Computed properties of In3Al4Sb7 (R3m)

This crystal was modelled from In3Al4As7 (R3m; itself made from AlAs by substitution) by replacing As by Sb.

How was it computed?
We optimised the atoms and lattice with plane-wave HSE06 in our DFT code, keeping the symmetry. For comparison we relaxed it with r2SCAN (our DFT code) and the hybrid HISS+SOC (our DFT code).

Computing times, on virtual CPUs of a shared AMD EPYC server
Method | k-points | One run
HSE06 (our DFT code) | 4×4×4 | 1.9 min on 6 CPUs
r2SCAN (our DFT code) | 7×7×7 | 2.6 min on 2 CPUs
r2SCAN+rVV10+SOC (our DFT code) | 7×7×7 | 2.3 min on 8 CPUs
HISS+SOC (our DFT code) | 4×4×4 | 4.9 min on 16 CPUs
One run is the wall time to compute the 14-atom cell from scratch, at fixed geometry with those k-points, plus any analysis of its bands, orbitals and charges, which differs between methods. Semilocal runs correct the energies, forces and stresses of HSE06 (our DFT code) and HISS+SOC (our DFT code) for a coarse k-mesh, and a single run's time leaves them out.

HISS is a doubly range-separated hybrid on PBE, with exact exchange only at middle range. The HSE06 k-mesh is coarse, which can put its gap about 0.05 eV off.

What does the calculation predict?
Property | Method and value
Band gap (eV) | HSE06 gives 1.23, r2SCAN gives 0.96, HISS+SOC gives 1.36
Formation energy (eV/atom) | HSE06 gives −0.246, r2SCAN gives −0.242
Volume per atom (Å³) | HSE06 gives 31.69, r2SCAN gives 31.81, HISS+SOC gives 31.21
Harmonic-mean electron mass (m_e) | r2SCAN gives 0.069
Harmonic-mean hole mass (m_e) | r2SCAN gives 0.14, HISS+SOC gives 0.15

In HSE06 the gap is direct. SOGGA11 in the program VASP disagrees on the harmonic-mean electron mass, giving 0.329 m_e. VdW-DF-cx in the program VASP disagrees on the band gap, giving 0.48 eV.

What is known of its stability?
At 0 K, HSE06 finds no imaginary vibration at the zone centre.

Where are the atoms?
data_In3Al4Sb7
_symmetry_space_group_name_H-M 'R3m'
_symmetry_Int_Tables_number 160
_cell_length_a 4.474
_cell_length_b 4.474
_cell_length_c 76.804
_cell_angle_alpha 90
_cell_angle_beta 90
_cell_angle_gamma 120
loop_
_atom_site_label
_atom_site_fract_x
_atom_site_fract_y
_atom_site_fract_z
Al1 0 0 0.001
Al2 0 0 0.7134
Al3 0 0 0.1426
Al4 0 0 0.5718
Sb1 0 0 0.6785
Sb2 0 0 0.391
Sb3 0 0 0.108
Sb4 0 0 0.8201
Sb5 0 0 0.5371
Sb6 0 0 0.2493
Sb7 0 0 0.9663
In1 0 0 0.4278
In2 0 0 0.857
In3 0 0 0.2861